Relaxed structures: Zr2TiN3

One point defect at a time was put into Zr2TiN3: Ti vacancy; Zr vacancy (site 3 of 3); C interstitial. The perfect cell has 24 atoms. Its lattice was held, and the atoms relaxed.

Zr2TiN3 (P2/m), relaxed in r2SCAN (VASP):
{"group": "P2/m", "cell": {"a": 5.502, "b": 3.172, "c": 7.779, "beta": 90.06}, "sites": [["N", "1a", 0, 0, 0], ["N", "1e", 0.5, 0.5, 0], ["N", "2m", 0.3396, 0, 0.6713], ["N", "2n", 0.1731, 0.5, 0.3239], ["Ti", "2m", 0.3366, 0, 0.1673], ["Zr", "1c", 0, 0, 0.5], ["Zr", "1h", 0.5, 0.5, 0.5], ["Zr", "2n", 0.1707, 0.5, 0.8388]]}

A neutral Ti vacancy in Zr2TiN3 (P2/m), 24-atom cell, relaxed in r2SCAN (VASP):
23
Lattice="0 -6.3436 0 5.502 -3.1718 0.003 0.0042 3.1718 7.7789" pbc="T T T"
N 5.5 -3.172 0.014
Zr 0.961 -4.765 1.252
Zr 0.961 -1.578 1.252
Ti 3.696 -3.172 1.355
N 1.877 -3.172 2.547
N 4.613 -4.663 2.604
N 4.613 -1.68 2.604
N 1.763 0 2.642
Zr 5.473 -6.344 3.843
Zr 2.769 -4.773 3.84
Zr 2.769 -1.57 3.84
Zr 0.005 0 3.979
N 0.948 -4.726 5.244
N 3.612 -3.172 5.233
N 0.948 -1.618 5.244
N 3.647 0 5.228
Ti 1.853 0 6.434
Ti 1.847 -3.172 6.476
Zr 4.535 -4.741 6.587
Zr 4.535 -1.603 6.587
N 2.685 -1.482 7.684
N 0.133 0 7.692
N 2.685 1.482 7.684

A neutral Ti vacancy in Zr2TiN3 (P2/m), 24-atom cell, relaxed in PBEsol (Quantum ESPRESSO):
23
Lattice="0 -6.2932 0 5.4554 -3.1466 0.0037 0.0052 3.1466 7.7167" pbc="T T T"
N 5.453 -3.147 0.015
Zr 0.949 -4.726 1.246
Zr 0.949 -1.567 1.246
Ti 3.664 -3.147 1.337
N 1.868 -3.147 2.524
N 4.567 -4.63 2.571
N 4.567 -1.663 2.571
N 1.755 0 2.615
Zr 5.43 -6.293 3.817
Zr 2.744 -4.734 3.815
Zr 2.744 -1.559 3.815
Zr 0.003 0 3.945
N 0.944 -4.688 5.209
N 3.576 -3.147 5.196
N 0.944 -1.605 5.209
N 3.614 0 5.187
Ti 1.832 -3.147 6.43
Ti 1.837 0 6.383
Zr 4.503 -4.704 6.526
Zr 4.503 -1.589 6.526
N 2.667 -1.474 7.629
N 0.13 0 7.635
N 2.667 1.474 7.629

A neutral Zr vacancy (site 3 of 3) in Zr2TiN3 (P2/m), 24-atom cell, relaxed in r2SCAN (VASP):
23
Lattice="0 -6.3436 0 5.502 -3.1718 0.003 0.0042 3.1718 7.7789" pbc="T T T"
N 0.012 -3.108 0.048
N 2.706 -1.586 0.019
N 0.012 -0.064 0.048
Ti 3.649 -6.448 1.189
Zr 0.874 -4.758 1.168
Ti 3.649 -3.067 1.189
Zr 0.884 -1.586 1.335
N 4.58 -7.93 2.534
N 1.858 -6.317 2.556
N 4.555 -4.758 2.576
N 1.858 -3.199 2.556
Zr 2.766 -1.586 3.826
Zr 2.787 -4.758 3.938
Zr 5.496 -6.322 3.992
Zr 5.496 -3.193 3.992
N 3.605 -3.12 5.184
N 1.026 -1.586 5.2
N 3.605 -0.052 5.184
N 0.966 1.586 5.272
Ti 1.901 -3.218 6.481
Zr 4.563 -1.586 6.545
Ti 1.901 0.047 6.481
N 2.75 -1.586 7.768

A neutral Zr vacancy (site 3 of 3) in Zr2TiN3 (P2/m), 24-atom cell, relaxed in PBEsol (Quantum ESPRESSO):
23
Lattice="0 -6.2932 0 5.4554 -3.1466 0.0037 0.0052 3.1466 7.7167" pbc="T T T"
N 0.011 -3.094 0.035
N 2.699 -1.573 0.02
N 0.011 -0.053 0.035
Ti 3.625 -6.378 1.188
Zr 0.87 -4.72 1.174
Ti 3.625 -3.062 1.188
Zr 0.889 -1.573 1.316
N 4.53 -7.866 2.504
N 1.848 -6.268 2.533
N 4.508 -4.72 2.539
N 1.848 -3.172 2.533
Zr 2.74 -1.573 3.803
Zr 2.759 -4.72 3.906
Zr 5.45 -6.272 3.951
Zr 5.45 -3.167 3.951
N 3.574 -3.103 5.155
N 1.009 -1.573 5.182
N 3.574 -0.044 5.155
N 0.962 1.573 5.237
Ti 1.873 -3.176 6.43
Ti 1.873 0.03 6.43
Zr 4.531 -1.573 6.484
N 2.729 -1.573 7.707

A neutral C interstitial in Zr2TiN3 (P2/m), 24-atom cell, relaxed in r2SCAN (VASP):
25
Lattice="0 -6.3436 0 5.502 -3.1718 0.003 0.0042 3.1718 7.7789" pbc="T T T"
N 2.813 -7.919 0.009
C 3.155 -4.747 0.494
Zr 1.071 -4.747 1.207
Zr 0.99 -1.575 1.246
Ti 3.746 -6.47 1.372
Ti 3.746 -3.024 1.372
N 4.691 -7.919 2.588
N 1.911 -6.357 2.582
N 4.656 -4.747 2.595
N 1.911 -3.137 2.582
Zr 2.811 -4.747 3.869
Zr 0.046 -3.173 3.872
Zr 2.783 -1.575 3.913
Zr 0.046 0.023 3.872
N 0.925 -1.575 5.142
N 3.692 -6.317 5.191
N 0.927 -4.747 5.207
N 3.692 -3.177 5.191
Ti 1.859 -3.32 6.404
Ti 1.859 0.17 6.404
Zr 4.618 -4.747 6.516
Zr 4.541 -1.575 6.57
N 2.358 -1.575 7.141
N 0.063 -3.155 7.769
N 0.063 0.005 7.769

A neutral C interstitial in Zr2TiN3 (P2/m), 24-atom cell, relaxed in PBEsol (Quantum ESPRESSO):
25
Lattice="0 -6.2932 0 5.4554 -3.1466 0.0037 0.0052 3.1466 7.7167" pbc="T T T"
N 2.791 -7.856 0.011
C 3.122 -4.709 0.479
Zr 1.051 -4.709 1.208
Zr 0.978 -1.563 1.243
Ti 3.724 -6.423 1.36
Ti 3.724 -2.995 1.36
N 4.648 -7.856 2.568
N 1.902 -6.306 2.558
N 4.606 -4.709 2.561
N 1.902 -3.112 2.558
Zr 2.786 -4.709 3.839
Zr 0.044 -3.146 3.84
Zr 0.044 0.021 3.84
Zr 2.763 -1.563 3.881
N 0.926 -1.563 5.11
N 3.655 -6.264 5.155
N 0.924 -4.709 5.166
N 3.655 -3.155 5.155
Ti 1.844 -3.302 6.365
Ti 1.844 0.177 6.365
Zr 4.587 -4.709 6.46
Zr 4.512 -1.563 6.504
N 2.331 -1.563 7.078
N 0.063 -3.132 7.707
N 0.063 0.007 7.707
